Relaxed structures: LiYbPb

In LiYbPb, every Pb atom was replaced by Si, Ga, Cd or Sn. Each began in the structure of LiYbPb, and the atoms and the lattice relaxed within its symmetry.

LiYbPb (P-6m2), relaxed in r2SCAN (VASP):
{"group": "P-6m2", "cell": {"a": 4.885, "c": 10.722}, "sites": [["Li", "1a", 0, 0, 0], ["Li", "2h", "1/3", "2/3", 0.2977], ["Pb", "1c", "1/3", "2/3", 0], ["Pb", "2g", 0, 0, 0.3461], ["Yb", "1f", "2/3", "1/3", 0.5], ["Yb", "2i", "2/3", "1/3", 0.166]]}

LiYbPb (P-6m2), relaxed in PBEsol (VASP):
{"group": "P-6m2", "cell": {"a": 4.868, "c": 10.559}, "sites": [["Li", "1a", 0, 0, 0], ["Li", "2h", "1/3", "2/3", 0.305], ["Pb", "1c", "1/3", "2/3", 0], ["Pb", "2g", 0, 0, 0.3434], ["Yb", "1f", "2/3", "1/3", 0.5], ["Yb", "2i", "2/3", "1/3", 0.1666]]}

LiYbSi (P-6m2), relaxed in PBEsol (VASP):
{"group": "P-6m2", "cell": {"a": 4.552, "c": 9.962}, "sites": [["Li", "1a", 0, 0, 0], ["Li", "2h", "1/3", "2/3", 0.3109], ["Si", "1c", "1/3", "2/3", 0], ["Si", "2g", 0, 0, 0.3696], ["Yb", "1f", "2/3", "1/3", 0.5], ["Yb", "2i", "2/3", "1/3", 0.1681]]}

LiYbGa (P-6m2), relaxed in PBEsol (VASP):
{"group": "P-6m2", "cell": {"a": 4.744, "c": 9.429}, "sites": [["Ga", "1c", "1/3", "2/3", 0], ["Ga", "2g", 0, 0, 0.3452], ["Li", "1a", 0, 0, 0], ["Li", "2h", "1/3", "2/3", 0.3257], ["Yb", "1f", "2/3", "1/3", 0.5], ["Yb", "2i", "2/3", "1/3", 0.1671]]}

LiYbCd (P-6m2), relaxed in PBEsol (VASP):
{"group": "P-6m2", "cell": {"a": 4.894, "c": 10.45}, "sites": [["Cd", "1c", "1/3", "2/3", 0], ["Cd", "2g", 0, 0, 0.3348], ["Li", "1a", 0, 0, 0], ["Li", "2h", "1/3", "2/3", 0.3239], ["Yb", "1f", "2/3", "1/3", 0.5], ["Yb", "2i", "2/3", "1/3", 0.1659]]}

LiYbSn (P-6m2), relaxed in PBEsol (VASP):
{"group": "P-6m2", "cell": {"a": 4.816, "c": 10.441}, "sites": [["Li", "1a", 0, 0, 0], ["Li", "2h", "1/3", "2/3", 0.3025], ["Sn", "1c", "1/3", "2/3", 0], ["Sn", "2g", 0, 0, 0.3497], ["Yb", "1f", "2/3", "1/3", 0.5], ["Yb", "2i", "2/3", "1/3", 0.1671]]}

LiYbSn (P-6m2), held on the lattice of LiYbPb, relaxed in r2SCAN (VASP):
{"group": "P-6m2", "cell": {"a": 4.884, "c": 10.732}, "sites": [["Li", "1a", 0, 0, 0], ["Li", "2h", "1/3", "2/3", 0.3089], ["Sn", "1c", "1/3", "2/3", 0], ["Sn", "2g", 0, 0, 0.354], ["Yb", "1f", "2/3", "1/3", 0.5], ["Yb", "2i", "2/3", "1/3", 0.1672]]}

LiYbSn (P-6m2), held on the lattice of LiYbPb, relaxed in PBEsol (VASP):
{"group": "P-6m2", "cell": {"a": 4.868, "c": 10.559}, "sites": [["Li", "1a", 0, 0, 0], ["Li", "2h", "1/3", "2/3", 0.3028], ["Sn", "1c", "1/3", "2/3", 0], ["Sn", "2g", 0, 0, 0.3508], ["Yb", "1f", "2/3", "1/3", 0.5], ["Yb", "2i", "2/3", "1/3", 0.1669]]}
